Relaxed structures: AuAg

Films of AuAg with (010) faces were cut to different thicknesses. Each has the bulk's composition, and bare surfaces. The in-plane lattice was held at the bulk's, and all atoms relaxed.

AuAg (Pmmn), relaxed in PBEsol (VASP):
{"group": "Pmmn", "origin": 2, "cell": {"a": 2.859, "b": 4.082, "c": 5.751}, "sites": [["Ag", "2a", 0.25, 0.25, 0.1249], ["Au", "2a", 0.25, 0.25, 0.6276]]}

The (010) surface of AuAg (Pmmn), 6.1 Å film, relaxed in PBEsol (VASP):
6
Lattice="5.7512 0 0 0 2.8589 0 0 0 17.0453" pbc="T T F"
Au 2.132 1.429 6.522
Ag 5.04 1.429 6.501
Ag 0.707 0 8.523
Au 3.628 0 8.523
Au 2.132 1.429 10.523
Ag 5.04 1.429 10.544

The (010) surface of AuAg (Pmmn), 8.1 Å film, relaxed in PBEsol (VASP):
8
Lattice="5.7512 0 0 0 2.8589 0 0 0 19.0679" pbc="T T F"
Au 2.125 1.429 6.511
Ag 5.045 1.429 6.506
Ag 0.72 0 8.528
Au 3.612 0 8.495
Ag 5.031 1.429 10.54
Au 2.139 1.429 10.572
Ag 0.706 0 12.562
Au 3.626 0 12.557

The (010) surface of AuAg (Pmmn), 10.1 Å film, relaxed in PBEsol (VASP):
10
Lattice="5.7512 0 0 0 2.8589 0 0 0 21.0905" pbc="T T F"
Au 2.124 1.429 6.51
Ag 5.045 1.429 6.504
Ag 0.715 0 8.528
Au 3.616 0 8.49
Au 2.153 1.429 10.545
Ag 5.025 1.429 10.545
Ag 0.715 0 12.562
Au 3.616 0 12.601
Au 2.124 1.429 14.581
Ag 5.045 1.429 14.587

The (010) surface of AuAg (Pmmn), 12.1 Å film, relaxed in PBEsol (VASP):
12
Lattice="5.7512 0 0 0 2.8589 0 0 0 23.1131" pbc="T T F"
Au 2.121 1.429 6.501
Ag 5.043 1.429 6.489
Ag 0.71 0 8.513
Au 3.619 0 8.48
Au 2.146 1.429 10.534
Ag 5.028 1.429 10.544
Ag 0.723 0 12.569
Au 3.605 0 12.58
Au 2.133 1.429 14.633
Ag 5.041 1.429 14.6
Ag 0.708 0 16.624
Au 3.63 0 16.612
